Relaxed structures: YMnSi

In YMnSi, every Mn atom was replaced by Ti, Fe or Mo. Each began in the structure of YMnSi, and the atoms and the lattice relaxed within its symmetry.

YMoSi (P4/nmm), held on the lattice of YMnSi, relaxed in PBEsol (VASP):
{"group": "P4/nmm", "origin": 2, "cell": {"a": 3.879, "c": 7.063}, "sites": [["Mo", "2a", 0.25, 0.75, 0], ["Si", "2c", 0.25, 0.25, 0.7607], ["Y", "2c", 0.25, 0.25, 0.3541]]}
